Computed properties of Ag3Pd3Sn2 (P-6m2)

This crystal was derived from Ag3Cu3Sn2 (P-6m2; itself made from Cu3Sn by substitution) by replacing Cu by Pd.

How was it computed?
r2SCAN: meta-GGA DFT (VASP), gave the structure
PBEsol: plane-wave DFT (VASP), relaxed for itself
MACE-MPA-0: machine-learned potential, relaxed for itself

Computing times, on virtual CPUs of a shared Intel Xeon server
Method | k-points | One run
r2SCAN (VASP) | 8×8×9 | 2.9 min on 6 CPUs
PBEsol (VASP) | 8×8×9 | 2.5 min on 1 CPU
r2SCAN+rVV10 (VASP) | 8×8×9 | 11 min on 2 CPUs
MACE-MPA-0 | n/a | under 1 s on 1 CPU
One run is the wall time to compute the 8-atom cell from scratch, at fixed geometry with those k-points, plus any analysis of its bands, orbitals and charges, which differs between methods.

The density of states is a broadened average over interpolated bands, and can be 20% or more from the value at the Fermi level itself.

What does the calculation predict?
Property | r2SCAN | PBEsol | MACE-MPA-0
Formation energy (eV/atom) | −0.211 | −0.266 | −0.245
Volume per atom (Å³) | 17.27 | 16.75 | 17.82
Bulk modulus (GPa) | n/a | n/a | 97
Density of states at E_F (states/eV per atom) | 0.41 | 0.43 | n/a

It has no band gap in r2SCAN.

What is known of its stability?
At 0 K, MACE-MPA-0 finds no imaginary vibration in a supercell of 64 atoms.

Where are the atoms?
The crystal is hexagonal (P-6m2). Its primitive cell in extended XYZ format, in Å:
8
Lattice="5.0723 2.9285 0 -5.0723 2.9285 0 0 0 4.6511" pbc="T T T"
Pd 3.406 2.929 2.326
Pd 0.833 4.414 2.326
Pd 0.833 1.443 2.326
Ag 2.514 4.354 0
Ag 2.514 1.503 0
Ag 0.045 2.929 0
Sn 0 0 0
Sn -1.691 2.929 2.326